Relaxed structures: SiO2

In SiO2, a fraction x of the Si atoms was replaced by Ge. Every composition used one cell of 12 atoms with 4 of these sites, and the atoms and the lattice relaxed.

SiO2 (I-4), relaxed in r2SCAN+D3(BJ)-ATM:
{"group": "I-4", "cell": {"a": 8.687, "c": 4.957}, "sites": [["O", "8g", 0.0051, 0.7969, 0.9105], ["O", "8g", 0.2017, 0.7277, 0.2941], ["Si", "8g", 0.1748, 0.1773, 0.9784]]}

SiO2 (I-4), relaxed in HISS:
{"group": "I-4", "cell": {"a": 8.802, "c": 5.094}, "sites": [["O", "8g", 0.0026, 0.794, 0.9456], ["O", "8g", 0.2175, 0.7391, 0.2859], ["Si", "8g", 0.1761, 0.1773, 0.9827]]}

Si3GeO8 (P1), relaxed in HSE06:
12
Lattice="-4.364 4.4702 2.5151 4.3766 -4.4734 2.5426 4.3704 4.4801 -2.5206" pbc="T T T"
O 1.953 6.313 -1.034
Ge 1.575 1.565 -0.125
Si 1.534 7.339 0.134
Si 7.173 1.577 0.162
O -0.045 7.187 0.441
O -0.017 1.838 0.492
O 2.743 2.213 0.966
O 2.328 -1.921 1.5
O -2.486 4.351 2.145
O 2.583 4.527 2.193
Si 2.846 2.949 2.398
O 1.739 2.347 3.403

Si3GeO8 (P1), relaxed in PBEsol:
12
Lattice="-4.3431 4.459 2.4924 4.3566 -4.463 2.5227 4.3499 4.4702 -2.4992" pbc="T T T"
O 1.899 6.252 -1.026
Ge 1.567 1.553 -0.121
Si 1.525 7.326 0.129
Si 7.143 1.571 0.159
O -0.051 7.19 0.502
O -0.012 1.812 0.566
O 2.782 2.143 0.972
O 2.366 -1.865 1.489
O -2.476 4.33 2.035
O 2.575 4.524 2.094
Si 2.831 2.948 2.381
O 1.68 2.406 3.386

Si3GeO8 (P1), relaxed in r2SCAN:
12
Lattice="-4.3296 4.4496 2.4855 4.344 -4.4536 2.5174 4.3363 4.4607 -2.4924" pbc="T T T"
O 1.907 6.242 -1.009
Ge 1.566 1.549 -0.129
Si 1.522 7.309 0.137
Si 7.12 1.568 0.168
O -0.009 1.804 0.544
O -0.053 7.179 0.485
O 2.765 2.16 0.956
O 2.344 -1.866 1.499
O -2.466 4.32 2.051
O 2.565 4.516 2.105
Si 2.822 2.944 2.367
O 1.685 2.38 3.364

SiGeO4 (Cm), relaxed in HSE06:
{"group": "Cm", "cell": {"a": 10.201, "b": 8.948, "c": 5.068, "beta": 119.48}, "sites": [["Ge", "4b", 0.3242, 0.3205, 0.8255], ["O", "2a", 0.1953, 0, 0.2942], ["O", "2a", 0.2896, 0.5, 0.9078], ["O", "4b", 0.0078, 0.1985, 0.8954], ["O", "4b", 0.2044, 0.2825, 0.4472], ["O", "4b", 0.2947, 0.1988, 0.0557], ["Si", "4b", 0.1764, 0.1706, 0.1751]]}

SiGeO4 (Cm), relaxed in PBEsol:
{"group": "Cm", "cell": {"a": 10.142, "b": 8.905, "c": 5.012, "beta": 119.34}, "sites": [["Ge", "4b", 0.3247, 0.321, 0.8261], ["O", "2a", 0.1941, 0, 0.3054], ["O", "2a", 0.2913, 0.5, 0.9264], ["O", "4b", 0.008, 0.1975, 0.8816], ["O", "4b", 0.1988, 0.2883, 0.4411], ["O", "4b", 0.2997, 0.1935, 0.0607], ["Si", "4b", 0.1761, 0.1706, 0.1746]]}

SiGeO4 (Cm), relaxed in r2SCAN:
{"group": "Cm", "cell": {"a": 10.122, "b": 8.893, "c": 5.001, "beta": 119.29}, "sites": [["Ge", "4b", 0.3246, 0.3209, 0.8259], ["O", "2a", 0.1937, 0, 0.3025], ["O", "2a", 0.2916, 0.5, 0.9222], ["O", "4b", 0.008, 0.1972, 0.8848], ["O", "4b", 0.2003, 0.2868, 0.4427], ["O", "4b", 0.2984, 0.1948, 0.0595], ["Si", "4b", 0.176, 0.1704, 0.1747]]}

SiGeO4 (Cm), relaxed in r2SCAN+D3(BJ)-ATM:
{"group": "Cm", "cell": {"a": 10.062, "b": 8.852, "c": 4.956, "beta": 119.18}, "sites": [["Ge", "4b", 0.3247, 0.3211, 0.8261], ["O", "2a", 0.1929, 0, 0.3076], ["O", "2a", 0.2926, 0.5, 0.9295], ["O", "4b", 0.008, 0.1961, 0.879], ["O", "4b", 0.198, 0.2891, 0.4402], ["O", "4b", 0.3006, 0.1926, 0.0617], ["Si", "4b", 0.1759, 0.1702, 0.1745]]}

SiGeO4 (Cm), relaxed in HISS:
{"group": "Cm", "cell": {"a": 10.221, "b": 8.955, "c": 5.094, "beta": 119.57}, "sites": [["Ge", "4b", 0.324, 0.3203, 0.8251], ["O", "2a", 0.1959, 0, 0.2862], ["O", "2a", 0.2893, 0.5, 0.8965], ["O", "4b", 0.0075, 0.1994, 0.9047], ["O", "4b", 0.2083, 0.2789, 0.4516], ["O", "4b", 0.2911, 0.2026, 0.0519], ["Si", "4b", 0.1765, 0.1709, 0.1754]]}

SiGe3O8 (P1), relaxed in HSE06:
12
Lattice="-4.5375 4.5313 2.5318 4.5417 -4.5359 2.5474 4.4671 4.4655 -2.54" pbc="T T T"
Ge 7.411 1.485 0.008
Ge 1.597 1.599 0.005
Ge 1.486 7.4 -0.018
O -0.005 1.828 0.649
O -0.133 7.229 0.59
O 6.415 -1.846 1.237
O 2.703 -1.846 1.263
O 6.235 1.7 1.262
O 2.679 1.857 1.331
O 2.713 4.393 1.941
O -2.72 4.532 1.881
Si 2.911 2.899 2.545

SiGe3O8 (P1), relaxed in PBEsol:
12
Lattice="-4.5052 4.5052 2.5039 4.5077 -4.508 2.5131 4.4433 4.4461 -2.5088" pbc="T T T"
Ge 7.367 1.482 0.009
Ge 1.585 1.586 0.003
Ge 1.482 7.368 -0.014
O -0.003 1.8 0.723
O -0.127 7.208 0.655
O 6.321 -1.787 1.212
O 2.738 -1.777 1.251
O 6.147 1.646 1.25
O 2.716 1.808 1.311
O 2.703 4.374 1.849
O -2.707 4.505 1.781
Si 2.895 2.892 2.511

SiGe3O8 (P1), relaxed in r2SCAN:
12
Lattice="-4.5038 4.5037 2.4969 4.5076 -4.5079 2.511 4.4373 4.4413 -2.5043" pbc="T T T"
Ge 7.361 1.476 0.009
Ge 1.584 1.585 0.003
Ge 1.477 7.362 -0.016
O -0.13 7.207 0.635
O -0.004 1.796 0.699
O 2.72 -1.796 1.248
O 6.331 -1.802 1.214
O 6.157 1.657 1.248
O 2.7 1.817 1.309
O -2.709 4.504 1.798
O 2.704 4.369 1.863
Si 2.893 2.888 2.507

GeO2 (I-4m2), relaxed in r2SCAN+D3(BJ)-ATM:
{"group": "I-4m2", "cell": {"a": 8.978, "c": 5.007}, "sites": [["Ge", "8h", 0.1748, 0.3252, 0.25], ["O", "8g", 0.1919, 0.1919, 0.5], ["O", "8i", 0, 0.3042, 0.1011]]}

GeO2 (I-4m2), relaxed in HISS:
{"group": "I-4m2", "cell": {"a": 9.087, "c": 5.145}, "sites": [["Ge", "8g", 0.1755, 0.1755, 0], ["O", "8h", 0.2014, 0.2986, 0.25], ["O", "8i", 0, 0.1988, 0.8766]]}
